Relaxed structures: TiSnS4

Hydrostatic pressure was applied to TiSnS4. The atoms and the lattice relaxed at each pressure.

TiSnS4 (I-4m2), at 1.5 GPa, relaxed in PBE (VASP):
{"group": "I-4m2", "cell": {"a": 4.906, "c": 11.901}, "sites": [["S", "4e", 0, 0, 0.2121], ["S", "4f", 0, 0.5, 0.5514], ["Sn", "2a", 0, 0, 0], ["Ti", "2d", 0, 0.5, 0.75]]}

TiSnS4 (I-4m2), at 3 GPa, relaxed in PBE (VASP):
{"group": "I-4m2", "cell": {"a": 4.896, "c": 11.645}, "sites": [["S", "4e", 0, 0, 0.2156], ["S", "4f", 0, 0.5, 0.548], ["Sn", "2a", 0, 0, 0], ["Ti", "2d", 0, 0.5, 0.75]]}

TiSnS4 (I-4m2), at 4.5 GPa, relaxed in PBE (VASP):
{"group": "I-4m2", "cell": {"a": 4.905, "c": 11.261}, "sites": [["S", "4e", 0, 0, 0.2215], ["S", "4f", 0, 0.5, 0.5423], ["Sn", "2a", 0, 0, 0], ["Ti", "2d", 0, 0.5, 0.75]]}
